Tl2Ga2TeSe3 (Fmm2)

Tl2Ga2TeSe3 was built from TlGaTe2 (I4/mcm) by replacing 75% of the Te by Se in an ordered pattern.

How was it computed?
Structure relaxed by PBEsol in a DFT program. Relaxed separately: the machine-learned potential SevenNet-l3i5.

Computing times, on virtual CPUs of a shared Intel Xeon (Granite Rapids) server
Method | k-points | One run
PBEsol | 5×5×5 | 1.8 min on 1 CPU
SevenNet-l3i5 | n/a | under 1 s on 1 CPU
One run is the wall time to compute the 8-atom cell from scratch, at fixed geometry with those k-points, plus any analysis of its bands, orbitals and charges, which differs between methods.

Spin-orbit coupling is left out of the properties listed below, though the crystal holds Te and Tl.

Where are the atoms?
The crystal is orthorhombic, Fmm2 (No. 42), with a = 6.478 Å, b = 11.536 Å, c = 11.332 Å. Its sites are Ga 8d (0.256, 0, 0.0045); Se 8c (0, 0.3384, 0.0025), 4a (0, 0, 0.1632); Te 4a (0, 0, 0.8237); Tl 8b (1/4, 1/4, 0.2496). Ga has 3 Se at 2.44 to 2.45 and 1 Te at 2.64 Å.

What does the calculation predict?
Band gap (eV): PBEsol gives 0.20
Formation energy (eV/atom): PBEsol gives −0.474, SevenNet-l3i5 gives −0.523
Volume per atom (Å³): PBEsol gives 26.46, SevenNet-l3i5 gives 29.06

The PBEsol gap is so narrow that the bands may be crossed or inverted.

What is known of its stability?
At 0 K, PBEsol finds a vibration that is very soft or unstable. Its PBEsol energy of mixing from TlGaTe2 and TlGaSe2 in the I4/mcm structure is +10 meV/atom.